Relaxed structures: VO2

In VO2, one V atom in 8 was replaced by Zr, Hf or W. All runs used one cell of 24 atoms, in which the atoms and the lattice relaxed.

VO2 (P42/mnm), spin-polarized, relaxed in PBE:
{"group": "P4_2/mnm", "cell": {"a": 4.582, "c": 2.839}, "sites": [["O", "4g", 0.2001, 0.7999, 0], ["V", "2b", 0, 0, 0.5]]}

Zr substituting for V in VO2 (P42/mnm), 1 in 8, spin-polarized, relaxed in PBE:
{"group": "Immm", "cell": {"a": 6.502, "b": 6.553, "c": 11.623}, "sites": [["O", "4g", 0, 0.1944, 0], ["O", "4h", 0, 0.184, 0.5], ["O", "8l", 0, 0.2021, 0.2536], ["O", "8m", 0.1992, 0.5, 0.1226], ["O", "8m", 0.2062, 0.5, 0.3618], ["V", "2d", 0, 0.5, 0], ["V", "4i", 0, 0, 0.127], ["V", "4i", 0, 0, 0.3686], ["V", "4j", 0, 0.5, 0.2416], ["Zr", "2b", 0, 0.5, 0.5]]}

Hf substituting for V in VO2 (P42/mnm), 1 in 8, spin-polarized, relaxed in PBE:
{"group": "Immm", "cell": {"a": 6.505, "b": 6.547, "c": 11.604}, "sites": [["Hf", "2b", 0, 0.5, 0.5], ["O", "4g", 0, 0.1949, 0], ["O", "4h", 0, 0.1846, 0.5], ["O", "8l", 0, 0.2022, 0.2534], ["O", "8m", 0.1993, 0.5, 0.123], ["O", "8m", 0.206, 0.5, 0.3631], ["V", "2d", 0, 0.5, 0], ["V", "4i", 0, 0, 0.1269], ["V", "4i", 0, 0, 0.3687], ["V", "4j", 0, 0.5, 0.2415]]}

W substituting for V in VO2 (P42/mnm), 1 in 8, spin-polarized, relaxed in PBE:
{"group": "Immm", "cell": {"a": 6.482, "b": 6.569, "c": 11.55}, "sites": [["O", "4e", 0.1986, 0, 0], ["O", "4f", 0.1976, 0, 0.5], ["O", "8l", 0, 0.2986, 0.3742], ["O", "8l", 0, 0.3022, 0.1223], ["O", "8m", 0.2029, 0, 0.2503], ["V", "2b", 0, 0.5, 0.5], ["V", "4i", 0, 0, 0.1256], ["V", "4i", 0, 0, 0.3679], ["V", "4j", 0, 0.5, 0.2619], ["W", "2d", 0, 0.5, 0]]}
